Relaxed structures: Co2AlSi2

Films of Co2AlSi2 with (10-10) faces were cut to different thicknesses. Each has the bulk's composition, and bare surfaces. The in-plane lattice was held at the bulk's, and all atoms relaxed.

The (10-10) surface of Co2AlSi2 (P-3m1), 6.7 Å film, relaxed in r2SCAN:
10
Lattice="3.8935 0 0 0 4.5831 0 0 0 18.6219" pbc="T T F"
Co 0 0.72 6.553
Si 0 2.964 6.638
Al 1.947 0.076 7.532
Si 0 1.583 8.742
Co 0 3.847 8.766
Co 1.947 0.736 9.856
Si 1.947 3 9.88
Al 0 4.507 11.09
Si 1.947 1.619 11.984
Co 1.947 3.863 12.068

The (10-10) surface of Co2AlSi2 (P-3m1), 6.7 Å film, relaxed in PBEsol:
10
Lattice="3.8948 0 0 0 4.5816 0 0 0 18.6219" pbc="T T F"
Co 0 0.727 6.561
Si 0 2.966 6.637
Al 1.947 0.078 7.522
Si 0 1.582 8.749
Co 0 3.849 8.774
Co 1.947 0.733 9.848
Si 1.947 2.999 9.873
Al 0 4.504 11.1
Si 1.947 1.616 11.984
Co 1.947 3.855 12.061

The (10-10) surface of Co2AlSi2 (P-3m1), 10.1 Å film, relaxed in r2SCAN:
15
Lattice="3.8935 0 0 0 4.5831 0 0 0 21.9951" pbc="T T F"
Co 0 0.729 6.556
Si 0 2.969 6.64
Al 1.947 0.077 7.528
Si 0 1.583 8.748
Co 0 3.839 8.759
Co 1.947 0.731 9.855
Si 1.947 2.989 9.878
Al 0 0 10.998
Si 1.947 1.594 12.117
Co 1.947 3.852 12.141
Co 0 0.745 13.236
Si 0 3 13.248
Al 1.947 4.506 14.467
Si 0 1.614 15.355
Co 0 3.854 15.439

The (10-10) surface of Co2AlSi2 (P-3m1), 10.1 Å film, relaxed in PBEsol:
15
Lattice="3.8948 0 0 0 4.5816 0 0 0 21.9951" pbc="T T F"
Co 0 0.734 6.564
Si 0 2.971 6.631
Al 1.947 0.076 7.522
Si 0 1.583 8.748
Co 0 3.839 8.763
Co 1.947 0.729 9.854
Si 1.947 2.988 9.875
Al 0 0 10.998
Si 1.947 1.594 12.12
Co 1.947 3.852 12.141
Co 0 0.743 13.232
Si 0 2.999 13.247
Al 1.947 4.505 14.474
Si 0 1.61 15.364
Co 0 3.848 15.432

The (10-10) surface of Co2AlSi2 (P-3m1), 13.5 Å film, relaxed in r2SCAN:
20
Lattice="3.8935 0 0 0 4.5831 0 0 0 25.3683" pbc="T T F"
Co 0 0.718 6.561
Si 0 2.96 6.639
Al 1.947 0.071 7.535
Si 0 1.579 8.749
Co 0 3.836 8.758
Co 1.947 0.73 9.863
Si 1.947 2.985 9.879
Al 0 4.572 10.999
Si 1.947 1.596 12.12
Co 1.947 3.841 12.132
Co 0 0.742 13.236
Si 0 2.987 13.248
Al 1.947 0.011 14.369
Si 0 1.598 15.489
Co 0 3.853 15.505
Co 1.947 0.747 16.611
Si 1.947 3.004 16.62
Al 0 4.512 17.833
Si 1.947 1.623 18.73
Co 1.947 3.865 18.808

The (10-10) surface of Co2AlSi2 (P-3m1), 13.5 Å film, relaxed in PBEsol:
20
Lattice="3.8948 0 0 0 4.5816 0 0 0 25.3683" pbc="T T F"
Co 0 0.723 6.566
Si 0 2.961 6.631
Al 1.947 0.071 7.528
Si 0 1.578 8.749
Co 0 3.835 8.761
Co 1.947 0.728 9.863
Si 1.947 2.985 9.874
Al 0 4.569 11
Si 1.947 1.595 12.119
Co 1.947 3.841 12.132
Co 0 0.741 13.237
Si 0 2.987 13.249
Al 1.947 0.012 14.369
Si 0 1.597 15.494
Co 0 3.853 15.506
Co 1.947 0.746 16.607
Si 1.947 3.004 16.619
Al 0 4.51 17.84
Si 1.947 1.62 18.737
Co 1.947 3.858 18.803
